Relaxed structures: Cd5Hg2S6Se

A uniaxial stress strained Cd5Hg2S6Se along [100]. Positive strain is tensile. Indices refer to the conventional cell of the ordered crystal (Imm2). On the tetragonal axes of the simpler crystal in which S and Se aren't told apart, [100] is of the type <100>. The atoms and the rest of the lattice relaxed, so that the only stress is the imposed one.

Cd5Hg2S6Se (Imm2), -2% uniaxial strain along [100], relaxed in HSE06:
{"group": "Imm2", "cell": {"a": 4.112, "b": 4.193, "c": 42.121}, "sites": [["Cd", "2a", 0, 0, 0.0019], ["Cd", "2a", 0, 0, 0.1421], ["Cd", "2a", 0, 0, 0.2825], ["Cd", "2a", 0, 0, 0.572], ["Cd", "2a", 0, 0, 0.7122], ["Hg", "2a", 0, 0, 0.4314], ["Hg", "2a", 0, 0, 0.8601], ["S", "2b", 0, 0.5, 0.0364], ["S", "2b", 0, 0.5, 0.1766], ["S", "2b", 0, 0.5, 0.4663], ["S", "2b", 0, 0.5, 0.6065], ["S", "2b", 0, 0.5, 0.7467], ["S", "2b", 0, 0.5, 0.8951], ["Se", "2b", 0, 0.5, 0.3204]]}

Cd5Hg2S6Se (Imm2), -2% uniaxial strain along [100], relaxed in PBEsol:
{"group": "Imm2", "cell": {"a": 4.075, "b": 4.156, "c": 41.674}, "sites": [["Cd", "2a", 0, 0, 0.0022], ["Cd", "2a", 0, 0, 0.1421], ["Cd", "2a", 0, 0, 0.2821], ["Cd", "2a", 0, 0, 0.5721], ["Cd", "2a", 0, 0, 0.712], ["Hg", "2a", 0, 0, 0.4316], ["Hg", "2a", 0, 0, 0.8601], ["S", "2b", 0, 0.5, 0.0365], ["S", "2b", 0, 0.5, 0.1764], ["S", "2b", 0, 0.5, 0.4667], ["S", "2b", 0, 0.5, 0.6065], ["S", "2b", 0, 0.5, 0.7464], ["S", "2b", 0, 0.5, 0.8952], ["Se", "2b", 0, 0.5, 0.3201]]}

Cd5Hg2S6Se (Imm2), -2% uniaxial strain along [100], relaxed in r2SCAN:
{"group": "Imm2", "cell": {"a": 4.111, "b": 4.192, "c": 42.066}, "sites": [["Cd", "2b", 0, 0.5, 0.0022], ["Cd", "2b", 0, 0.5, 0.1421], ["Cd", "2b", 0, 0.5, 0.2822], ["Cd", "2b", 0, 0.5, 0.5721], ["Cd", "2b", 0, 0.5, 0.712], ["Hg", "2b", 0, 0.5, 0.4316], ["Hg", "2b", 0, 0.5, 0.8601], ["S", "2a", 0, 0, 0.0365], ["S", "2a", 0, 0, 0.1764], ["S", "2a", 0, 0, 0.4667], ["S", "2a", 0, 0, 0.6065], ["S", "2a", 0, 0, 0.7465], ["S", "2a", 0, 0, 0.8951], ["Se", "2a", 0, 0, 0.32]]}

Cd5Hg2S6Se (Imm2), -1% uniaxial strain along [100], relaxed in HSE06:
{"group": "Imm2", "cell": {"a": 4.154, "b": 4.194, "c": 41.821}, "sites": [["Cd", "2b", 0, 0.5, 0.0017], ["Cd", "2b", 0, 0.5, 0.1419], ["Cd", "2b", 0, 0.5, 0.2823], ["Cd", "2b", 0, 0.5, 0.5718], ["Cd", "2b", 0, 0.5, 0.712], ["Hg", "2b", 0, 0.5, 0.4312], ["Hg", "2b", 0, 0.5, 0.8599], ["S", "2a", 0, 0, 0.0365], ["S", "2a", 0, 0, 0.1767], ["S", "2a", 0, 0, 0.4665], ["S", "2a", 0, 0, 0.6066], ["S", "2a", 0, 0, 0.7468], ["S", "2a", 0, 0, 0.8953], ["Se", "2a", 0, 0, 0.3206]]}

Cd5Hg2S6Se (Imm2), -1% uniaxial strain along [100], relaxed in PBEsol:
{"group": "Imm2", "cell": {"a": 4.116, "b": 4.158, "c": 41.364}, "sites": [["Cd", "2a", 0, 0, 0.0021], ["Cd", "2a", 0, 0, 0.1419], ["Cd", "2a", 0, 0, 0.2819], ["Cd", "2a", 0, 0, 0.572], ["Cd", "2a", 0, 0, 0.7118], ["Hg", "2a", 0, 0, 0.4315], ["Hg", "2a", 0, 0, 0.86], ["S", "2b", 0, 0.5, 0.0367], ["S", "2b", 0, 0.5, 0.1766], ["S", "2b", 0, 0.5, 0.4669], ["S", "2b", 0, 0.5, 0.6066], ["S", "2b", 0, 0.5, 0.7465], ["S", "2b", 0, 0.5, 0.8954], ["Se", "2b", 0, 0.5, 0.3202]]}

Cd5Hg2S6Se (Imm2), -1% uniaxial strain along [100], relaxed in r2SCAN:
{"group": "Imm2", "cell": {"a": 4.153, "b": 4.194, "c": 41.748}, "sites": [["Cd", "2a", 0, 0, 0.002], ["Cd", "2a", 0, 0, 0.1419], ["Cd", "2a", 0, 0, 0.282], ["Cd", "2a", 0, 0, 0.572], ["Cd", "2a", 0, 0, 0.7119], ["Hg", "2a", 0, 0, 0.4314], ["Hg", "2a", 0, 0, 0.8599], ["S", "2b", 0, 0.5, 0.0367], ["S", "2b", 0, 0.5, 0.1766], ["S", "2b", 0, 0.5, 0.4669], ["S", "2b", 0, 0.5, 0.6066], ["S", "2b", 0, 0.5, 0.7466], ["S", "2b", 0, 0.5, 0.8953], ["Se", "2b", 0, 0.5, 0.3202]]}

Cd5Hg2S6Se (Imm2), +1% uniaxial strain along [100], relaxed in HSE06:
{"group": "Imm2", "cell": {"a": 4.198, "b": 4.238, "c": 41.196}, "sites": [["Cd", "2a", 0, 0, 0.2883], ["Cd", "2a", 0, 0, 0.4284], ["Cd", "2a", 0, 0, 0.7181], ["Cd", "2a", 0, 0, 0.8584], ["Cd", "2a", 0, 0, 0.9985], ["Hg", "2a", 0, 0, 0.1403], ["Hg", "2a", 0, 0, 0.5691], ["S", "2b", 0, 0.5, 0.0331], ["S", "2b", 0, 0.5, 0.323], ["S", "2b", 0, 0.5, 0.4632], ["S", "2b", 0, 0.5, 0.6044], ["S", "2b", 0, 0.5, 0.7529], ["S", "2b", 0, 0.5, 0.8931], ["Se", "2b", 0, 0.5, 0.1792]]}

Cd5Hg2S6Se (Imm2), +1% uniaxial strain along [100], relaxed in PBEsol:
{"group": "Imm2", "cell": {"a": 4.162, "b": 4.2, "c": 40.717}, "sites": [["Cd", "2a", 0, 0, 0.2885], ["Cd", "2a", 0, 0, 0.4283], ["Cd", "2a", 0, 0, 0.7185], ["Cd", "2a", 0, 0, 0.8584], ["Cd", "2a", 0, 0, 0.9982], ["Hg", "2a", 0, 0, 0.1403], ["Hg", "2a", 0, 0, 0.5688], ["S", "2b", 0, 0.5, 0.0327], ["S", "2b", 0, 0.5, 0.3232], ["S", "2b", 0, 0.5, 0.4629], ["S", "2b", 0, 0.5, 0.6042], ["S", "2b", 0, 0.5, 0.7532], ["S", "2b", 0, 0.5, 0.8931], ["Se", "2b", 0, 0.5, 0.1795]]}

Cd5Hg2S6Se (Imm2), +1% uniaxial strain along [100], relaxed in r2SCAN:
{"group": "Imm2", "cell": {"a": 4.2, "b": 4.237, "c": 41.078}, "sites": [["Cd", "2b", 0, 0.5, 0.2885], ["Cd", "2b", 0, 0.5, 0.4283], ["Cd", "2b", 0, 0.5, 0.7184], ["Cd", "2b", 0, 0.5, 0.8584], ["Cd", "2b", 0, 0.5, 0.9982], ["Hg", "2b", 0, 0.5, 0.1404], ["Hg", "2b", 0, 0.5, 0.5689], ["S", "2a", 0, 0, 0.0327], ["S", "2a", 0, 0, 0.3231], ["S", "2a", 0, 0, 0.463], ["S", "2a", 0, 0, 0.6043], ["S", "2a", 0, 0, 0.7532], ["S", "2a", 0, 0, 0.8931], ["Se", "2a", 0, 0, 0.1795]]}

Cd5Hg2S6Se (Imm2), +2% uniaxial strain along [100], relaxed in HSE06:
{"group": "Imm2", "cell": {"a": 4.201, "b": 4.28, "c": 40.87}, "sites": [["Cd", "2b", 0, 0.5, 0.2885], ["Cd", "2b", 0, 0.5, 0.4286], ["Cd", "2b", 0, 0.5, 0.7183], ["Cd", "2b", 0, 0.5, 0.8585], ["Cd", "2b", 0, 0.5, 0.9986], ["Hg", "2b", 0, 0.5, 0.1405], ["Hg", "2b", 0, 0.5, 0.5692], ["S", "2a", 0, 0, 0.033], ["S", "2a", 0, 0, 0.3229], ["S", "2a", 0, 0, 0.463], ["S", "2a", 0, 0, 0.6042], ["S", "2a", 0, 0, 0.7528], ["S", "2a", 0, 0, 0.893], ["Se", "2a", 0, 0, 0.179]]}

Cd5Hg2S6Se (Imm2), +2% uniaxial strain along [100], relaxed in PBEsol:
{"group": "Imm2", "cell": {"a": 4.165, "b": 4.241, "c": 40.378}, "sites": [["Cd", "2a", 0, 0, 0.2887], ["Cd", "2a", 0, 0, 0.4284], ["Cd", "2a", 0, 0, 0.7187], ["Cd", "2a", 0, 0, 0.8586], ["Cd", "2a", 0, 0, 0.9983], ["Hg", "2a", 0, 0, 0.1405], ["Hg", "2a", 0, 0, 0.569], ["S", "2b", 0, 0.5, 0.0326], ["S", "2b", 0, 0.5, 0.3231], ["S", "2b", 0, 0.5, 0.4628], ["S", "2b", 0, 0.5, 0.6041], ["S", "2b", 0, 0.5, 0.7531], ["S", "2b", 0, 0.5, 0.8929], ["Se", "2b", 0, 0.5, 0.1794]]}

Cd5Hg2S6Se (Imm2), +2% uniaxial strain along [100], relaxed in r2SCAN:
{"group": "Imm2", "cell": {"a": 4.203, "b": 4.279, "c": 40.726}, "sites": [["Cd", "2b", 0, 0.5, 0.2887], ["Cd", "2b", 0, 0.5, 0.4285], ["Cd", "2b", 0, 0.5, 0.7186], ["Cd", "2b", 0, 0.5, 0.8586], ["Cd", "2b", 0, 0.5, 0.9983], ["Hg", "2b", 0, 0.5, 0.1405], ["Hg", "2b", 0, 0.5, 0.569], ["S", "2a", 0, 0, 0.0325], ["S", "2a", 0, 0, 0.323], ["S", "2a", 0, 0, 0.4628], ["S", "2a", 0, 0, 0.6041], ["S", "2a", 0, 0, 0.7531], ["S", "2a", 0, 0, 0.8929], ["Se", "2a", 0, 0, 0.1794]]}

Cd5Hg2S6Se (Imm2), +2% uniaxial strain along [100], other dimensions held, relaxed in HSE06:
{"group": "Imm2", "cell": {"a": 4.196, "b": 4.28, "c": 41.512}, "sites": [["Cd", "2b", 0, 0.5, 0.2884], ["Cd", "2b", 0, 0.5, 0.4286], ["Cd", "2b", 0, 0.5, 0.7182], ["Cd", "2b", 0, 0.5, 0.8585], ["Cd", "2b", 0, 0.5, 0.9987], ["Hg", "2b", 0, 0.5, 0.1405], ["Hg", "2b", 0, 0.5, 0.5693], ["S", "2a", 0, 0, 0.033], ["S", "2a", 0, 0, 0.3229], ["S", "2a", 0, 0, 0.463], ["S", "2a", 0, 0, 0.6042], ["S", "2a", 0, 0, 0.7528], ["S", "2a", 0, 0, 0.8929], ["Se", "2a", 0, 0, 0.179]]}

Cd5Hg2S6Se (Imm2), +2% uniaxial strain along [100], other dimensions held, relaxed in PBEsol:
{"group": "Imm2", "cell": {"a": 4.159, "b": 4.241, "c": 41.045}, "sites": [["Cd", "2a", 0, 0, 0.2887], ["Cd", "2a", 0, 0, 0.4285], ["Cd", "2a", 0, 0, 0.7186], ["Cd", "2a", 0, 0, 0.8586], ["Cd", "2a", 0, 0, 0.9984], ["Hg", "2a", 0, 0, 0.1405], ["Hg", "2a", 0, 0, 0.569], ["S", "2b", 0, 0.5, 0.0326], ["S", "2b", 0, 0.5, 0.323], ["S", "2b", 0, 0.5, 0.4628], ["S", "2b", 0, 0.5, 0.6041], ["S", "2b", 0, 0.5, 0.7531], ["S", "2b", 0, 0.5, 0.8929], ["Se", "2b", 0, 0.5, 0.1793]]}

Cd5Hg2S6Se (Imm2), +2% uniaxial strain along [100], other dimensions held, relaxed in r2SCAN:
{"group": "Imm2", "cell": {"a": 4.197, "b": 4.279, "c": 41.418}, "sites": [["Cd", "2b", 0, 0.5, 0.2886], ["Cd", "2b", 0, 0.5, 0.4285], ["Cd", "2b", 0, 0.5, 0.7185], ["Cd", "2b", 0, 0.5, 0.8586], ["Cd", "2b", 0, 0.5, 0.9984], ["Hg", "2b", 0, 0.5, 0.1406], ["Hg", "2b", 0, 0.5, 0.5691], ["S", "2a", 0, 0, 0.0326], ["S", "2a", 0, 0, 0.323], ["S", "2a", 0, 0, 0.4628], ["S", "2a", 0, 0, 0.6041], ["S", "2a", 0, 0, 0.753], ["S", "2a", 0, 0, 0.8929], ["Se", "2a", 0, 0, 0.1794]]}
